Relaxed structures: Ge3N4

A uniaxial stress strained Ge3N4 along [110]. Positive strain is tensile. The atoms and the rest of the lattice relaxed, so that the only stress is the imposed one.

Ge3N4 (I-43d), -2.4% uniaxial strain along [110], relaxed in PBEsol (Quantum ESPRESSO):
{"group": "Fdd2", "cell": {"a": 9.404, "b": 9.604, "c": 6.925}, "sites": [["Ge", "8a", 0, 0, 0.3762], ["Ge", "16b", 0.065, 0.3126, 0.2497], ["N", "16b", 0.1001, 0.1242, 0.2242], ["N", "16b", 0.1248, 0.3985, 0.0256]]}

Ge3N4 (I-43d), -1.2% uniaxial strain along [110], relaxed in PBEsol (Quantum ESPRESSO):
{"group": "Fdd2", "cell": {"a": 9.519, "b": 9.621, "c": 6.869}, "sites": [["Ge", "8a", 0, 0, 0.3756], ["Ge", "16b", 0.0637, 0.3125, 0.2498], ["N", "16b", 0.0995, 0.1246, 0.224], ["N", "16b", 0.1249, 0.3998, 0.0259]]}

Ge3N4 (I-43d), +1.2% uniaxial strain along [110], relaxed in PBEsol (Quantum ESPRESSO):
{"group": "Fdd2", "cell": {"a": 9.647, "b": 9.751, "c": 6.761}, "sites": [["Ge", "8a", 0, 0, 0.3756], ["Ge", "16b", 0.0626, 0.3114, 0.2498], ["N", "16b", 0.098, 0.1251, 0.224], ["N", "16b", 0.1245, 0.1514, 0.7759]]}

Ge3N4 (I-43d), +2.4% uniaxial strain along [110], relaxed in PBEsol (Quantum ESPRESSO):
{"group": "Fdd2", "cell": {"a": 9.659, "b": 9.866, "c": 6.712}, "sites": [["Ge", "8a", 0, 0, 0.3763], ["Ge", "16b", 0.0628, 0.3103, 0.2495], ["N", "16b", 0.0971, 0.1251, 0.224], ["N", "16b", 0.1241, 0.152, 0.7759]]}

Ge3N4 (I-43d), +2.4% uniaxial strain along [110], other dimensions held, relaxed in PBEsol (Quantum ESPRESSO):
{"group": "Fdd2", "cell": {"a": 9.635, "b": 9.866, "c": 6.813}, "sites": [["Ge", "8a", 0, 0, 0.3762], ["Ge", "16b", 0.0634, 0.3108, 0.2495], ["N", "16b", 0.0961, 0.1248, 0.2222], ["N", "16b", 0.1244, 0.1528, 0.7777]]}
